Relaxed structures from a DFT study of Si on Y's site in Y2O3 (Ia-3)

They can include metastable forms and reference structures, such as a clean host or a free molecule. Learned potentials proposed many of the starting structures, and made any amorphous part.

A periodic cell (O48SiY31, charge +1), relaxed in HSE06:
80
Lattice="0 0 -10.6087 0 10.6087 0 10.6087 0 0" pbc="T T T"
Y 7.923 2.309 -10.607
Y 2.589 3 -10.593
Y 5.312 5.279 -10.597
Y 7.961 7.609 -10.603
Y 5.308 10.509 -10.572
O 6.784 3.908 -9.557
O 9.199 9.238 -9.557
O 1.495 6.718 -9.548
O 4.476 8.834 -9.501
O 9.554 1.496 -9.228
O 1.028 3.843 -9.24
O 6.394 6.749 -9.217
O 6.642 1.033 -9.109
O 3.903 4.164 -9.102
O 9.257 6.373 -9.107
O 3.488 1.006 -9.021
O 1.6 9.694 -8.923
Y 0.015 7.945 -8.28
Y 5.291 2.621 -8.205
Si 2.645 0.001 -7.959
Y 8.313 -0.001 -7.959
Y 2.309 5.304 -7.959
Y 7.618 5.305 -7.959
Y 5.292 7.988 -7.712
Y 0.015 2.664 -7.637
O 1.6 0.916 -6.994
O 3.489 9.604 -6.897
O 9.257 4.236 -6.811
O 3.903 6.446 -6.816
O 6.641 9.577 -6.808
O 6.394 3.859 -6.701
O 1.028 6.767 -6.678
O 9.555 9.114 -6.689
O 9.198 1.372 -6.362
O 4.474 1.773 -6.418
O 1.494 3.891 -6.369
O 6.784 6.7 -6.36
Y 5.307 0.099 -5.346
Y 2.718 2.334 -5.296
Y 7.961 3.001 -5.314
Y 5.311 5.329 -5.321
Y 10.593 5.285 -5.305
Y 2.59 7.609 -5.323
Y 7.924 8.3 -5.311
Y 0.009 10.569 -5.299
O 6.806 1.375 -4.272
O 9.118 6.689 -4.258
O 1.516 9.224 -4.266
O 3.809 3.953 -4.232
O 1.038 1.48 -3.974
O 4.235 6.842 -3.968
O 9.557 3.813 -3.925
O 6.334 9.137 -3.937
O 3.924 1.03 -3.79
O 6.678 4.263 -3.829
O 1.385 6.363 -3.843
O 9.249 9.574 -3.83
Y 5.301 2.65 -2.991
Y 10.599 7.957 -2.985
Y 2.314 0 -2.655
Y 7.601 0 -2.655
Y 2.992 5.305 -2.654
Y 8.288 5.304 -2.654
Y 10.597 2.652 -2.325
Y 5.3 7.959 -2.318
O 9.249 1.034 -1.479
O 1.385 4.245 -1.466
O 6.678 6.347 -1.48
O 3.924 9.579 -1.518
O 6.332 1.471 -1.373
O 9.557 6.797 -1.385
O 4.234 3.766 -1.341
O 1.037 9.129 -1.335
O 3.809 6.656 -1.076
O 1.516 1.386 -1.043
O 9.118 3.921 -1.05
O 6.807 9.233 -1.038
Y 0.009 0.042 -0.009
Y 10.594 5.324 -0.005
Y 2.718 8.275 -0.014

A periodic cell (O48SiY31, net moment 1 μB), relaxed in HSE06:
80
Lattice="0 0 -10.6087 0 10.6087 0 10.6087 0 0" pbc="T T T"
Y 7.931 2.311 -10.605
Y 5.316 5.299 -10.603
O 6.794 3.922 -9.561
O 1.497 6.706 -9.549
O 4.449 8.876 -9.49
O 9.186 9.233 -9.546
O 9.547 1.487 -9.213
O 1.035 3.821 -9.242
O 6.401 6.773 -9.217
O 6.634 1.042 -9.121
O 3.911 4.165 -9.122
O 9.261 6.363 -9.117
O 3.457 0.977 -8.926
O 1.575 9.666 -8.879
Y 0.009 7.935 -8.28
Y 5.277 2.611 -8.225
Y 2.311 5.281 -7.978
Y 7.619 5.307 -7.964
Y 8.301 10.607 -7.961
Si 2.618 10.576 -7.91
Y 5.284 8 -7.728
Y 0.021 2.658 -7.639
O 1.573 0.884 -6.944
O 9.258 4.236 -6.815
O 3.904 6.439 -6.832
O 3.459 9.568 -6.847
O 6.638 9.572 -6.817
O 6.394 3.859 -6.711
O 1.029 6.761 -6.682
O 9.554 9.111 -6.686
O 9.19 1.368 -6.355
O 4.486 1.782 -6.415
O 1.495 3.884 -6.372
O 6.785 6.696 -6.359
Y 5.313 0.103 -5.346
Y 2.723 2.325 -5.294
Y 7.946 2.998 -5.31
Y 5.306 5.314 -5.322
Y 10.597 5.282 -5.304
Y 2.597 7.625 -5.333
Y 7.925 8.297 -5.314
Y 0.018 10.572 -5.283
O 6.803 1.37 -4.28
O 9.12 6.687 -4.26
O 3.798 3.947 -4.238
O 1.523 9.231 -4.248
O 1.041 1.491 -3.963
O 4.24 6.843 -3.982
O 6.34 9.133 -3.952
O 9.549 3.814 -3.931
O 1.383 6.376 -3.855
O 3.921 1.006 -3.829
O 6.671 4.262 -3.826
O 9.256 9.564 -3.829
Y 0.005 7.965 -2.98
Y 5.267 2.618 -2.937
Y 3.005 5.322 -2.659
Y 8.289 5.301 -2.656
Y 2.345 0.043 -2.601
Y 7.612 0 -2.65
Y 10.597 2.65 -2.317
Y 5.309 7.967 -2.32
O 9.255 1.021 -1.474
O 1.404 4.239 -1.494
O 6.693 6.353 -1.479
O 3.914 9.514 -1.546
O 6.438 1.493 -1.409
O 4.274 3.896 -1.39
O 9.567 6.795 -1.385
O 1.036 9.135 -1.316
O 9.127 3.923 -1.051
O 3.814 6.675 -1.069
O 6.8 9.241 -1.062
O 1.428 1.399 -1.028
Y 2.681 2.942 -0.052
Y 10.606 0.043 -0.003
Y 0.009 5.302 -0.009
Y 7.958 7.626 -0.005
Y 2.722 8.274 -0.011
Y 5.222 10.607 -0.003

A periodic cell (O48SiY31, charge -1), relaxed in HSE06:
80
Lattice="0 0 -10.6087 0 10.6087 0 10.6087 0 0" pbc="T T T"
Y 5.303 5.319 -10.592
Y 7.941 7.609 -10.603
Y 2.724 8.29 -10.601
Y 5.295 10.583 -10.566
O 4.072 1.6 -9.92
O 6.789 3.92 -9.579
O 9.152 9.222 -9.558
O 1.476 6.732 -9.544
O 4.402 8.905 -9.4
O 9.569 1.501 -9.239
O 1.021 3.832 -9.235
O 6.391 6.763 -9.215
O 6.729 1.023 -9.107
O 3.9 4.307 -9.121
O 9.241 6.339 -9.114
O 1.366 9.685 -8.927
Y 5.26 2.601 -8.333
Y 10.57 7.911 -8.267
Si 2.399 0.048 -7.99
Y 2.294 5.3 -7.956
Y 7.583 5.305 -7.958
Y 8.319 10.604 -7.953
Y 10.572 2.688 -7.634
Y 5.249 8.01 -7.6
O 1.365 0.872 -6.924
O 9.242 4.263 -6.804
O 3.898 6.315 -6.792
O 6.709 9.578 -6.805
O 6.394 3.851 -6.703
O 1.02 6.767 -6.672
O 9.556 9.096 -6.664
O 4.404 1.722 -6.517
O 9.152 1.382 -6.35
O 1.474 3.866 -6.366
O 6.779 6.691 -6.339
O 3.944 9.097 -6.131
Y 5.271 0.026 -5.366
Y 2.721 2.312 -5.307
Y 7.935 2.997 -5.315
Y 5.299 5.288 -5.33
Y 10.607 5.291 -5.288
Y 2.673 7.598 -5.287
Y 7.917 8.294 -5.299
Y 10.572 10.569 -5.255
O 6.819 1.388 -4.256
O 3.796 3.923 -4.259
O 9.116 6.677 -4.252
O 1.465 9.216 -4.228
O 1.032 1.478 -3.964
O 9.551 3.811 -3.928
O 4.271 6.762 -3.91
O 6.367 9.126 -3.918
O 3.914 1.051 -3.779
O 6.681 4.258 -3.822
O 1.362 6.339 -3.797
O 9.233 9.551 -3.804
Y 5.314 2.641 -2.989
Y 10.606 7.943 -2.979
Y 7.594 0.001 -2.66
Y 3.012 5.309 -2.658
Y 8.289 5.3 -2.653
Y 2.31 -0.001 -2.646
Y 0 2.66 -2.32
Y 5.313 7.967 -2.318
O 9.243 1.042 -1.496
O 1.366 4.273 -1.516
O 6.684 6.349 -1.488
O 3.918 9.552 -1.526
O 6.398 1.487 -1.408
O 4.276 3.871 -1.416
O 9.553 6.788 -1.375
O 1.034 9.124 -1.325
O 1.466 1.389 -1.058
O 9.121 3.924 -1.052
O 3.8 6.689 -1.053
O 6.832 9.215 -1.07
Y 10.573 0.033 -0.038
Y 7.928 2.307 -0.004
Y 2.683 3.024 -0.031
Y 0.001 5.312 -0.012

A periodic cell (O48SiY31, charge -2, net moment 1 μB), relaxed in HSE06:
80
Lattice="0 0 -10.6087 0 10.6087 0 10.6087 0 0" pbc="T T T"
Y 0.023 0.097 -10.583
Y 2.611 2.938 -10.553
Y 5.273 5.295 -10.584
Y 7.938 7.61 -10.59
Y 2.718 8.31 -10.575
Y 5.319 10.565 -10.572
O 4.206 1.655 -10.04
O 6.779 3.918 -9.573
O 9.149 9.234 -9.551
O 1.476 6.743 -9.547
O 4.413 8.915 -9.387
O 9.481 1.524 -9.235
O 0.965 3.921 -9.222
O 6.381 6.754 -9.209
O 6.721 1.002 -9.1
O 3.874 4.285 -9.097
O 9.232 6.354 -9.111
O 1.37 9.626 -8.94
Si 2.075 0.47 -8.323
Y 5.257 2.582 -8.345
Y 10.583 7.934 -8.269
Y 2.276 5.306 -7.953
Y 7.585 5.298 -7.956
Y 8.307 10.603 -7.951
Y 0.002 2.646 -7.673
Y 5.241 8.009 -7.585
O 1.342 0.863 -6.821
O 9.244 4.259 -6.806
O 3.892 6.305 -6.786
O 6.713 9.566 -6.8
O 6.39 3.841 -6.704
O 1.016 6.768 -6.663
O 9.552 9.089 -6.659
O 4.405 1.696 -6.533
O 1.482 3.862 -6.366
O 9.14 1.372 -6.349
O 6.778 6.678 -6.33
O 3.999 9.051 -6.072
Y 5.275 0.016 -5.363
Y 2.712 2.28 -5.326
Y 7.94 2.989 -5.325
Y 5.288 5.27 -5.327
Y 10.605 5.279 -5.297
Y 2.675 7.592 -5.279
Y 7.92 8.286 -5.295
Y 10.578 10.565 -5.26
O 6.827 1.381 -4.256
O 3.788 3.904 -4.257
O 9.115 6.669 -4.252
O 1.464 9.2 -4.221
O 1.027 1.474 -3.968
O 9.544 3.809 -3.932
O 4.27 6.738 -3.895
O 6.378 9.112 -3.907
O 3.918 1.039 -3.785
O 6.673 4.25 -3.817
O 1.356 6.323 -3.783
O 9.236 9.535 -3.797
Y 5.3 2.631 -2.974
Y 0.002 7.945 -2.966
Y 8.279 5.299 -2.652
Y 2.311 10.596 -2.652
Y 7.613 10.605 -2.657
Y 3.006 5.282 -2.632
Y 10.607 2.657 -2.329
Y 5.309 7.952 -2.314
O 9.256 1.054 -1.488
O 1.358 4.258 -1.487
O 6.672 6.335 -1.477
O 3.924 9.541 -1.528
O 6.419 1.469 -1.428
O 4.265 3.863 -1.41
O 9.534 6.801 -1.379
O 1.039 9.135 -1.317
O 1.478 1.392 -1.134
O 9.109 3.933 -1.057
O 6.84 9.203 -1.076
O 3.79 6.687 -1.037
Y 7.915 2.31 -0.012
Y 10.605 5.33 -0.014

A periodic cell (O48SiY31, charge -3), relaxed in HSE06:
80
Lattice="0 0 -10.6087 0 10.6087 0 10.6087 0 0" pbc="T T T"
Y 5.257 5.301 -10.58
Y 7.93 7.624 -10.584
Y 2.702 8.32 -10.57
Y 5.293 10.567 -10.568
Y 0.082 0.151 -10.51
Y 2.567 2.93 -10.539
O 4.238 1.718 -10.139
O 6.759 3.914 -9.575
O 1.468 6.744 -9.563
O 9.13 9.243 -9.54
O 4.462 8.832 -9.437
O 9.427 1.538 -9.231
O 0.945 3.958 -9.223
O 6.395 6.743 -9.203
O 6.688 0.994 -9.094
O 3.856 4.29 -9.091
O 9.232 6.367 -9.122
O 1.365 9.604 -8.989
Y 5.222 2.566 -8.352
Si 2.211 0.458 -8.317
Y 10.587 7.962 -8.286
Y 8.29 0 -7.956
Y 2.26 5.316 -7.96
Y 7.593 5.29 -7.961
Y 0.064 2.58 -7.711
Y 5.241 8.011 -7.582
O 1.353 0.899 -6.802
O 9.247 4.264 -6.807
O 3.887 6.309 -6.791
O 6.711 9.569 -6.797
O 6.397 3.851 -6.718
O 1.012 6.782 -6.67
O 9.549 9.095 -6.664
O 4.477 1.773 -6.45
O 9.134 1.367 -6.354
O 1.493 3.878 -6.368
O 6.776 6.68 -6.329
O 4.037 9.026 -6.021
Y 5.282 0.028 -5.354
Y 2.708 2.282 -5.332
Y 7.945 2.99 -5.344
Y 5.28 5.259 -5.337
Y 10.597 5.275 -5.316
Y 2.673 7.588 -5.276
Y 7.922 8.293 -5.297
Y 10.592 10.578 -5.286
O 3.777 3.913 -4.252
O 9.11 6.674 -4.257
O 6.842 1.381 -4.247
O 1.465 9.203 -4.236
O 1.016 1.482 -3.971
O 9.537 3.816 -3.937
O 4.271 6.733 -3.895
O 6.388 9.113 -3.899
O 3.914 1.039 -3.777
O 6.669 4.253 -3.827
O 1.35 6.33 -3.787
O 9.242 9.542 -3.805
Y 5.293 2.632 -2.97
Y 0.001 7.961 -2.968
Y 8.269 5.308 -2.66
Y 2.299 10.6 -2.656
Y 7.628 0.001 -2.645
Y 2.999 5.284 -2.631
Y 10.594 2.656 -2.334
Y 5.299 7.96 -2.31
O 9.255 1.076 -1.484
O 1.345 4.264 -1.489
O 6.664 6.343 -1.478
O 3.914 9.549 -1.533
O 6.419 1.463 -1.436
O 4.28 3.894 -1.429
O 9.521 6.815 -1.387
O 1.042 9.144 -1.334
O 1.478 1.408 -1.169
O 9.089 3.947 -1.062
O 6.829 9.211 -1.074
O 3.776 6.69 -1.046
Y 7.898 2.311 -0.017
Y 10.592 5.341 -0.019

A periodic cell (O48SiY31, net moment 1 μB), relaxed in HSE06:
80
Lattice="0 0 -10.6087 0 10.6087 0 10.6087 0 0" pbc="T T T"
Y 7.925 2.312 -10.605
Y 2.59 2.989 -10.585
Y 5.306 5.294 -10.597
Y 7.944 7.612 -10.606
Y 5.314 10.498 -10.57
O 6.784 3.91 -9.559
O 9.19 9.244 -9.564
O 1.495 6.726 -9.547
O 4.48 8.828 -9.498
O 9.555 1.498 -9.231
O 1.027 3.849 -9.234
O 6.393 6.747 -9.209
O 3.464 1.041 -9.072
O 6.634 1.038 -9.105
O 3.905 4.165 -9.086
O 9.259 6.372 -9.104
O 1.576 9.725 -8.971
Y 0.02 7.95 -8.278
Y 5.288 2.609 -8.181
Si 2.623 0.034 -8.007
Y 8.294 0.001 -7.958
Y 7.62 5.303 -7.955
Y 2.311 5.326 -7.94
Y 5.283 7.996 -7.697
Y 0.007 2.676 -7.639
O 1.576 0.942 -7.038
O 3.46 9.632 -6.984
O 9.261 4.248 -6.802
O 3.911 6.445 -6.8
O 6.631 9.568 -6.797
O 6.402 3.84 -6.699
O 1.033 6.789 -6.68
O 9.547 9.124 -6.706
O 9.187 1.376 -6.374
O 4.445 1.732 -6.429
O 1.497 3.901 -6.368
O 6.794 6.687 -6.356
Y 5.222 0.005 -5.304
Y 2.725 2.338 -5.299
Y 7.959 2.983 -5.306
Y 0.01 5.309 -5.302
Y 5.314 5.312 -5.315
Y 2.682 7.667 -5.257
Y 7.932 8.3 -5.313
Y 10.603 10.566 -5.306
O 9.127 6.688 -4.258
O 1.428 9.212 -4.282
O 6.804 1.371 -4.244
O 3.814 3.936 -4.239
O 1.037 1.475 -3.995
O 9.569 3.813 -3.925
O 4.274 6.716 -3.92
O 6.437 9.116 -3.901
O 3.911 1.096 -3.759
O 6.693 4.258 -3.831
O 1.402 6.369 -3.813
O 9.253 9.588 -3.833
Y 5.311 2.642 -2.992
Y 10.597 7.96 -2.992
Y 7.61 0.002 -2.659
Y 3.005 5.287 -2.651
Y 8.29 5.308 -2.655
Y 2.344 10.564 -2.71
Y 5.266 7.992 -2.37
Y 0.005 2.644 -2.33
O 9.255 1.045 -1.483
O 1.382 4.235 -1.459
O 6.672 6.346 -1.484
O 3.919 9.604 -1.479
O 6.333 1.475 -1.354
O 9.549 6.796 -1.378
O 4.238 3.761 -1.326
O 1.039 9.116 -1.342
O 1.526 1.377 -1.06
O 3.799 6.659 -1.07
O 9.12 3.922 -1.049
O 6.806 9.237 -1.031
Y 0.014 0.04 -0.029
Y 10.599 5.326 -0.006
Y 2.725 8.28 -0.017

A periodic cell (O48SiY31, charge +1), relaxed in DD-RSH-CAM:
80
Lattice="0 0 -10.6087 0 10.6087 0 10.6087 0 0" pbc="T T T"
Y 7.923 2.305 -10.606
Y 2.581 3.014 -10.6
Y 5.311 5.28 -10.595
Y 7.959 7.605 -10.6
Y 5.313 10.498 -10.571
O 6.776 3.905 -9.557
O 9.207 9.238 -9.552
O 1.49 6.724 -9.544
O 4.488 8.819 -9.513
O 9.551 1.49 -9.223
O 1.027 3.851 -9.237
O 6.397 6.74 -9.211
O 6.642 1.036 -9.118
O 3.897 4.157 -9.108
O 9.255 6.377 -9.114
O 3.491 0.989 -8.999
O 1.614 9.696 -8.918
Y 0.015 7.946 -8.284
Y 5.289 2.62 -8.203
Si 2.642 0 -7.959
Y 8.313 -0.001 -7.959
Y 2.304 5.304 -7.959
Y 7.614 5.305 -7.959
Y 5.291 7.99 -7.715
Y 0.015 2.663 -7.634
O 1.614 0.913 -7
O 3.492 9.621 -6.919
O 9.254 4.232 -6.804
O 3.897 6.453 -6.811
O 6.642 9.574 -6.799
O 6.398 3.868 -6.707
O 1.028 6.759 -6.681
O 9.552 9.12 -6.695
O 9.207 1.372 -6.367
O 4.488 1.789 -6.405
O 1.489 3.886 -6.373
O 6.776 6.704 -6.361
Y 5.311 0.11 -5.346
Y 2.722 2.332 -5.297
Y 7.96 3.004 -5.317
Y 5.31 5.328 -5.324
Y 10.591 5.285 -5.306
Y 2.581 7.595 -5.317
Y 7.923 8.304 -5.312
Y 0.008 10.566 -5.299
O 6.803 1.378 -4.27
O 9.124 6.691 -4.253
O 1.508 9.216 -4.264
O 3.813 3.95 -4.228
O 1.04 1.469 -3.972
O 4.232 6.833 -3.962
O 9.553 3.817 -3.923
O 6.338 9.142 -3.932
O 3.919 1.033 -3.795
O 6.68 4.262 -3.839
O 1.389 6.363 -3.85
O 9.248 9.573 -3.836
Y 5.301 2.65 -2.997
Y 10.598 7.958 -2.987
Y 2.308 0 -2.655
Y 7.597 0.001 -2.655
Y 2.999 5.304 -2.654
Y 8.29 5.304 -2.654
Y 10.597 2.651 -2.321
Y 5.3 7.959 -2.313
O 9.248 1.035 -1.473
O 1.389 4.245 -1.46
O 6.68 6.348 -1.471
O 3.919 9.577 -1.513
O 6.336 1.467 -1.377
O 9.552 6.792 -1.386
O 4.231 3.775 -1.347
O 1.04 9.14 -1.336
O 9.125 3.918 -1.055
O 3.813 6.659 -1.08
O 1.509 1.393 -1.046
O 6.803 9.231 -1.04
Y 0.009 0.044 -0.009
Y 10.592 5.325 -0.004
Y 2.722 8.277 -0.014

A periodic cell (O48SiY31, net moment 1 μB), relaxed in DD-RSH-CAM:
80
Lattice="0 0 -10.6087 0 10.6087 0 10.6087 0 0" pbc="T T T"
Y 7.932 2.306 -10.602
Y 5.309 5.303 -10.6
O 6.784 3.921 -9.562
O 1.492 6.709 -9.548
O 4.46 8.862 -9.504
O 9.193 9.234 -9.541
O 9.544 1.479 -9.207
O 1.032 3.829 -9.236
O 6.404 6.763 -9.21
O 6.632 1.044 -9.131
O 3.905 4.156 -9.125
O 9.257 6.368 -9.123
O 3.461 0.957 -8.898
O 1.587 9.664 -8.872
Y 0.013 7.939 -8.287
Y 5.276 2.605 -8.222
Y 8.299 -0.001 -7.959
Y 2.307 5.283 -7.979
Y 7.615 5.304 -7.964
Si 2.611 10.572 -7.907
Y 5.285 8.005 -7.732
Y 0.019 2.657 -7.633
O 1.584 0.876 -6.944
O 3.457 9.575 -6.868
O 9.256 4.233 -6.805
O 3.901 6.447 -6.829
O 6.638 9.57 -6.805
O 6.394 3.869 -6.717
O 1.028 6.752 -6.689
O 9.551 9.117 -6.695
O 9.198 1.367 -6.359
O 4.494 1.795 -6.405
O 1.491 3.878 -6.379
O 6.778 6.7 -6.359
Y 5.316 0.114 -5.346
Y 2.723 2.322 -5.293
Y 7.94 3 -5.314
Y 5.303 5.312 -5.324
Y 10.601 5.283 -5.303
Y 2.588 7.616 -5.335
Y 7.928 8.303 -5.314
Y 0.024 10.567 -5.286
O 6.798 1.372 -4.277
O 9.127 6.689 -4.257
O 3.8 3.943 -4.235
O 1.52 9.223 -4.247
O 1.042 1.482 -3.96
O 4.236 6.838 -3.978
O 9.544 3.819 -3.93
O 1.39 6.381 -3.862
O 6.344 9.138 -3.948
O 3.916 1.008 -3.833
O 6.676 4.263 -3.835
O 9.257 9.566 -3.836
Y 0.005 7.97 -2.987
Y 5.265 2.618 -2.941
Y 3.013 5.322 -2.663
Y 8.293 5.304 -2.655
Y 2.337 0.048 -2.596
Y 7.61 -0.001 -2.649
Y 10.598 2.649 -2.314
Y 5.312 7.966 -2.314
O 9.254 1.023 -1.467
O 1.411 4.237 -1.486
O 6.696 6.354 -1.468
O 3.91 9.506 -1.546
O 6.445 1.491 -1.414
O 4.272 3.907 -1.396
O 9.565 6.793 -1.387
O 1.04 9.144 -1.316
O 9.132 3.92 -1.056
O 3.815 6.678 -1.076
O 6.796 9.241 -1.064
O 1.418 1.41 -1.026
Y 2.673 2.958 -0.058
Y 10.606 0.045 -0.004
Y 0.007 5.302 -0.007
Y 7.956 7.624 -0.001
Y 2.725 8.273 -0.011
Y 5.228 10.594 -0.005

A periodic cell (O48SiY31, charge -1), relaxed in DD-RSH-CAM:
80
Lattice="0 0 -10.6087 0 10.6087 0 10.6087 0 0" pbc="T T T"
Y 5.303 5.319 -10.586
Y 7.938 7.602 -10.602
Y 2.733 8.287 -10.604
Y 5.299 10.58 -10.568
O 4.108 1.622 -9.948
O 6.784 3.914 -9.575
O 9.154 9.216 -9.557
O 1.471 6.739 -9.543
O 4.407 8.894 -9.401
O 9.567 1.497 -9.241
O 1.021 3.843 -9.234
O 6.396 6.756 -9.212
O 6.732 1.02 -9.109
O 3.891 4.307 -9.128
O 9.238 6.341 -9.118
O 1.338 9.698 -8.914
Y 5.261 2.601 -8.34
Y 10.563 7.904 -8.267
Si 2.317 0.062 -8.002
Y 2.288 5.301 -7.956
Y 7.577 5.306 -7.96
Y 8.327 10.606 -7.953
Y 10.561 2.701 -7.64
Y 5.252 8.009 -7.59
O 1.338 0.862 -6.935
O 9.24 4.265 -6.798
O 3.89 6.314 -6.786
O 6.715 9.58 -6.803
O 6.398 3.859 -6.708
O 1.021 6.761 -6.674
O 9.555 9.101 -6.665
O 4.412 1.726 -6.514
O 9.156 1.389 -6.354
O 1.467 3.856 -6.368
O 6.777 6.696 -6.341
O 3.992 9.064 -6.086
Y 5.28 0.028 -5.363
Y 2.734 2.318 -5.305
Y 7.931 3.003 -5.318
Y 0.001 5.294 -5.287
Y 5.299 5.287 -5.335
Y 2.679 7.59 -5.28
Y 7.92 8.3 -5.302
Y 10.563 10.568 -5.246
O 3.803 3.92 -4.255
O 6.819 1.396 -4.248
O 9.123 6.679 -4.247
O 1.459 9.215 -4.227
O 1.038 1.473 -3.965
O 9.55 3.816 -3.927
O 4.273 6.748 -3.902
O 6.38 9.127 -3.913
O 3.913 1.055 -3.785
O 6.684 4.256 -3.827
O 1.367 6.339 -3.797
O 9.23 9.551 -3.806
Y 5.314 2.639 -2.99
Y 0 7.944 -2.987
Y 7.586 0 -2.659
Y 3.017 5.307 -2.656
Y 8.294 5.299 -2.652
Y 2.307 0 -2.647
Y 0.003 2.659 -2.317
Y 5.315 7.97 -2.317
O 9.24 1.045 -1.493
O 1.37 4.272 -1.511
O 6.686 6.351 -1.482
O 3.915 9.548 -1.522
O 6.406 1.483 -1.411
O 4.277 3.882 -1.42
O 9.552 6.784 -1.38
O 1.04 9.13 -1.328
O 1.46 1.39 -1.062
O 9.128 3.919 -1.056
O 3.805 6.694 -1.054
O 6.829 9.209 -1.074
Y 10.564 0.031 -0.05
Y 7.926 2.302 -0.003
Y 2.689 3.025 -0.036
Y 0 5.311 -0.013

A periodic cell (O48SiY31, charge -2, net moment 1 μB), relaxed in DD-RSH-CAM:
80
Lattice="0 0 -10.6087 0 10.6087 0 10.6087 0 0" pbc="T T T"
Y 0.022 0.098 -10.588
Y 2.614 2.939 -10.555
Y 5.269 5.298 -10.58
Y 7.934 7.606 -10.591
Y 2.721 8.31 -10.575
Y 5.32 10.568 -10.576
O 4.219 1.667 -10.043
O 6.772 3.913 -9.572
O 1.469 6.751 -9.547
O 9.152 9.23 -9.548
O 4.418 8.908 -9.39
O 9.476 1.521 -9.234
O 0.964 3.929 -9.219
O 6.387 6.744 -9.206
O 6.72 1.002 -9.104
O 3.867 4.282 -9.101
O 9.229 6.358 -9.119
O 1.349 9.634 -8.927
Si 2.044 0.454 -8.313
Y 5.261 2.585 -8.346
Y 10.577 7.929 -8.269
Y 2.272 5.31 -7.957
Y 7.583 5.296 -7.959
Y 8.31 10.604 -7.953
Y -0.001 2.649 -7.673
Y 5.247 8.006 -7.582
O 1.329 0.855 -6.832
O 9.243 4.257 -6.801
O 3.888 6.306 -6.78
O 6.716 9.567 -6.797
O 6.395 3.853 -6.705
O 1.016 6.761 -6.666
O 9.549 9.095 -6.66
O 4.414 1.704 -6.525
O 9.143 1.375 -6.354
O 1.481 3.857 -6.373
O 6.774 6.683 -6.334
O 4.031 9.028 -6.045
Y 5.282 0.019 -5.361
Y 2.718 2.282 -5.324
Y 7.939 2.993 -5.329
Y 0 5.276 -5.298
Y 5.289 5.271 -5.328
Y 2.678 7.584 -5.275
Y 7.921 8.291 -5.296
Y 10.573 10.566 -5.257
O 3.795 3.901 -4.256
O 9.124 6.672 -4.25
O 6.825 1.385 -4.248
O 1.459 9.197 -4.223
O 1.029 1.469 -3.969
O 9.542 3.814 -3.93
O 4.266 6.727 -3.888
O 6.386 9.118 -3.902
O 3.914 1.04 -3.793
O 6.678 4.246 -3.824
O 1.361 6.326 -3.787
O 9.233 9.536 -3.803
Y 5.299 2.629 -2.979
Y 0 7.947 -2.973
Y 8.284 5.3 -2.654
Y 2.305 10.598 -2.656
Y 7.609 10.601 -2.653
Y 3.01 5.278 -2.63
Y 0.002 2.658 -2.325
Y 5.308 7.955 -2.31
O 9.255 1.058 -1.483
O 1.362 4.257 -1.482
O 6.674 6.338 -1.472
O 3.917 9.54 -1.522
O 6.424 1.468 -1.431
O 4.269 3.873 -1.414
O 9.532 6.796 -1.383
O 1.044 9.142 -1.322
O 1.473 1.396 -1.141
O 9.114 3.931 -1.062
O 6.832 9.198 -1.078
O 3.793 6.693 -1.04
Y 7.915 2.306 -0.01
Y 10.605 5.328 -0.015

A periodic cell (O48SiY31, charge -3), relaxed in DD-RSH-CAM:
80
Lattice="0 0 -10.6087 0 10.6087 0 10.6087 0 0" pbc="T T T"
Y 5.255 5.303 -10.577
Y 7.927 7.618 -10.585
Y 2.703 8.324 -10.569
Y 5.296 10.567 -10.568
Y 0.077 0.147 -10.518
Y 2.571 2.932 -10.541
O 4.241 1.72 -10.124
O 6.754 3.91 -9.574
O 1.464 6.751 -9.56
O 9.127 9.238 -9.534
O 4.464 8.829 -9.437
O 9.421 1.534 -9.233
O 0.946 3.963 -9.22
O 6.399 6.735 -9.199
O 6.689 0.997 -9.1
O 3.852 4.286 -9.095
O 9.229 6.37 -9.129
O 1.34 9.61 -8.99
Y 5.231 2.572 -8.354
Si 2.184 0.432 -8.3
Y 10.582 7.958 -8.289
Y 8.292 0.001 -7.958
Y 2.258 5.319 -7.962
Y 7.59 5.29 -7.962
Y 0.057 2.582 -7.706
Y 5.243 8.01 -7.577
O 1.334 0.902 -6.811
O 9.242 4.269 -6.799
O 3.884 6.307 -6.784
O 6.714 9.57 -6.793
O 6.4 3.864 -6.718
O 1.014 6.776 -6.675
O 9.546 9.1 -6.666
O 4.478 1.773 -6.455
O 9.13 1.369 -6.357
O 1.495 3.873 -6.376
O 6.773 6.688 -6.334
O 4.071 9.001 -5.99
Y 5.287 0.029 -5.353
Y 2.711 2.281 -5.334
Y 7.945 2.998 -5.348
Y 5.284 5.265 -5.335
Y 10.603 5.274 -5.32
Y 2.678 7.581 -5.273
Y 7.922 8.299 -5.295
Y 10.585 10.58 -5.284
O 3.785 3.908 -4.254
O 9.12 6.677 -4.258
O 6.838 1.387 -4.243
O 1.459 9.2 -4.24
O 1.018 1.476 -3.97
O 9.537 3.824 -3.935
O 4.268 6.722 -3.885
O 6.396 9.12 -3.892
O 3.91 1.041 -3.787
O 6.676 4.251 -3.833
O 1.356 6.331 -3.791
O 9.238 9.543 -3.81
Y 5.294 2.633 -2.98
Y 0.001 7.962 -2.976
Y 8.277 5.312 -2.66
Y 2.292 10.599 -2.661
Y 7.622 -0.001 -2.644
Y 3.007 5.279 -2.628
Y 10.596 2.657 -2.332
Y 5.3 7.962 -2.306
O 9.251 1.083 -1.482
O 1.35 4.261 -1.483
O 6.667 6.346 -1.472
O 3.91 9.55 -1.527
O 6.419 1.462 -1.44
O 4.289 3.899 -1.434
O 9.521 6.811 -1.391
O 1.049 9.147 -1.343
O 1.475 1.41 -1.174
O 9.096 3.946 -1.067
O 6.824 9.207 -1.076
O 3.779 6.696 -1.048
Y 7.898 2.309 -0.018
Y 10.594 5.342 -0.018
